Relaxed structures: SrFCl

A uniaxial stress strained SrFCl along [100]. Positive strain is tensile. The atoms and the rest of the lattice relaxed, so that the only stress is the imposed one.

SrFCl (P4/nmm), -1.5% uniaxial strain along [100], relaxed in PBEsol (VASP):
{"group": "Pmmn", "origin": 2, "cell": {"a": 4.03, "b": 4.098, "c": 6.967}, "sites": [["Cl", "2b", 0.25, 0.75, 0.6429], ["F", "2a", 0.25, 0.25, 0.0005], ["Sr", "2b", 0.25, 0.75, 0.2023]]}

SrFCl (P4/nmm), +1.5% uniaxial strain along [100], relaxed in PBEsol (VASP):
{"group": "Pmmn", "origin": 2, "cell": {"a": 4.087, "b": 4.153, "c": 6.866}, "sites": [["Cl", "2b", 0.25, 0.75, 0.644], ["F", "2a", 0.25, 0.25, 0.0003], ["Sr", "2b", 0.25, 0.75, 0.2015]]}

SrFCl (P4/nmm), +3% uniaxial strain along [100], relaxed in PBEsol (VASP):
{"group": "Pmmn", "origin": 2, "cell": {"a": 4.084, "b": 4.214, "c": 6.815}, "sites": [["Cl", "2b", 0.25, 0.75, 0.6446], ["F", "2a", 0.25, 0.25, 0.0005], ["Sr", "2b", 0.25, 0.75, 0.2011]]}

SrFCl (P4/nmm), +3% uniaxial strain along [100], other dimensions held, relaxed in PBEsol (VASP):
{"group": "Pmmn", "origin": 2, "cell": {"a": 4.092, "b": 4.214, "c": 6.916}, "sites": [["Cl", "2b", 0.25, 0.75, 0.6445], ["F", "2a", 0.25, 0.25, 0.0003], ["Sr", "2b", 0.25, 0.75, 0.2002]]}
